Crystal record: BaY2TiO6 (R32)

This crystal was modelled from BaSc2ZrO6 (R32; itself made from LaAlO3 by substitution) by replacing Zr by Ti, then replacing Sc by Bi, then replacing Bi by Y.

Our DFT code relaxed the cell in PBE, with our DFT code's soft PAW datasets, plane waves to 420 eV, Gaussian smearing of 0.02 eV. That geometry also served for the hybrid HSE06 (our DFT code) and LDA+U (VASP; U = 4.2 eV on Ti d).

Computing times, on virtual CPUs of a shared Intel Xeon (Granite Rapids) server
Method | k-points | One run
PBE (our DFT code) | 5×5×5 | 20 s on 1 CPU
LDA+U (VASP) | 5×5×5 | not given
r2SCAN+D3(BJ) (our DFT code) | 5×5×5 | 29 s on 1 CPU
HSE06 (our DFT code) | 3×3×3 | 70 s on 1 CPU
One run is the wall time to compute the 10-atom cell from scratch, at fixed geometry with those k-points, plus any analysis of its bands, orbitals and charges, which differs between methods.

A machine-learned potential finds that this structure, once disturbed, distorts and gains at least 174 meV per atom. The HSE06 k-mesh misses a band edge, which was reached by a step of 0.08 eV along the PBE bands.

The crystal is trigonal (R32). Its primitive cell in POSCAR format:
BaY2TiO6
1.0
2.964 1.7113 5.154
-2.964 1.7113 5.154
0 -3.4225 5.154
O Y Ti Ba
6 2 1 1
Direct
0.6926 0 0.3074
0 0.3074 0.6926
0.3074 0.6926 0
0.9217 0.5 0.0783
0.0783 0.9217 0.5
0.5 0.0783 0.9217
0.7554 0.7554 0.7554
0.2446 0.2446 0.2446
0 0 0
0.5 0.5 0.5

Property | Method and value
Band gap (eV) | PBE gives 2.09, HSE06 gives 3.37, LDA+U gives 2.10
Formation energy (eV/atom) | PBE gives −3.023
Volume per atom (Å³) | PBE gives 15.69
Harmonic-mean electron mass (m_e) | PBE gives 1.099, LDA+U gives 0.932
Harmonic-mean hole mass (m_e) | PBE gives 1.85, LDA+U gives 1.78
Highest TO phonon at Γ (cm⁻¹) | PBE gives 670

In PBE the gap is indirect; the valence edge is mainly O p; the conduction edge is mainly Ti d.

At 0 K, PBE finds it unstable, with imaginary vibration at the zone centre (down to 256i cm⁻¹).